Relaxed structures: CoPt3Ni4

In CoPt3Ni4, every Ni atom was replaced by Mn, Fe, Cu or Pd. Each began in the structure of CoPt3Ni4, and the atoms and the lattice relaxed within its symmetry.

CoPt3Ni4 (C2/m), spin-polarized, relaxed in PBEsol:
{"group": "C2/m", "cell": {"a": 16.667, "b": 2.638, "c": 4.545, "beta": 95.11}, "sites": [["Co", "2a", 0, 0, 0], ["Ni", "4i", 0.1201, 0.5, 0.8836], ["Ni", "4i", 0.1219, 0, 0.3643], ["Pt", "2d", 0, 0.5, 0.5], ["Pt", "4i", 0.2494, 0, 0.7498]]}

CoPt3Mn4 (C2/m), spin-polarized, not the ground state, relaxed in PBEsol:
{"group": "C2/m", "cell": {"a": 16.682, "b": 2.749, "c": 4.784, "beta": 95.52}, "sites": [["Co", "2a", 0, 0, 0], ["Mn", "4i", 0.1194, 0.5, 0.8816], ["Mn", "4i", 0.1227, 0, 0.3685], ["Pt", "2d", 0, 0.5, 0.5], ["Pt", "4i", 0.249, 0, 0.7508]]}

CoPt3Fe4 (C2/m), spin-polarized, relaxed in r2SCAN:
{"group": "C2/m", "cell": {"a": 17.077, "b": 2.711, "c": 4.663, "beta": 94.83}, "sites": [["Co", "2a", 0, 0, 0], ["Fe", "4i", 0.1205, 0.5, 0.8832], ["Fe", "4i", 0.1227, 0, 0.3685], ["Pt", "2d", 0, 0.5, 0.5], ["Pt", "4i", 0.2487, 0, 0.7501]]}

CoPt3Fe4 (C2/m), spin-polarized, relaxed in PBEsol:
{"group": "C2/m", "cell": {"a": 17.061, "b": 2.654, "c": 4.585, "beta": 95.08}, "sites": [["Co", "2a", 0, 0, 0], ["Fe", "4i", 0.1207, 0.5, 0.883], ["Fe", "4i", 0.1225, 0, 0.365], ["Pt", "2d", 0, 0.5, 0.5], ["Pt", "4i", 0.2486, 0, 0.7498]]}

CoPt3Cu4 (C2/m), spin-polarized, relaxed in PBEsol:
{"group": "C2/m", "cell": {"a": 16.947, "b": 2.665, "c": 4.577, "beta": 95.03}, "sites": [["Co", "2a", 0, 0, 0], ["Cu", "4i", 0.1212, 0.5, 0.8798], ["Cu", "4i", 0.1229, 0, 0.3668], ["Pt", "2d", 0, 0.5, 0.5], ["Pt", "4i", 0.2493, 0, 0.75]]}

CoPt3Pd4 (C2/m), held on the lattice of CoPt3Ni4, spin-polarized, relaxed in r2SCAN:
{"group": "C2/m", "cell": {"a": 16.766, "b": 2.663, "c": 4.587, "beta": 95.17}, "sites": [["Co", "2a", 0, 0, 0], ["Pd", "4i", 0.1199, 0.5, 0.88], ["Pd", "4i", 0.1221, 0, 0.3715], ["Pt", "2d", 0, 0.5, 0.5], ["Pt", "4i", 0.25, 0, 0.7508]]}
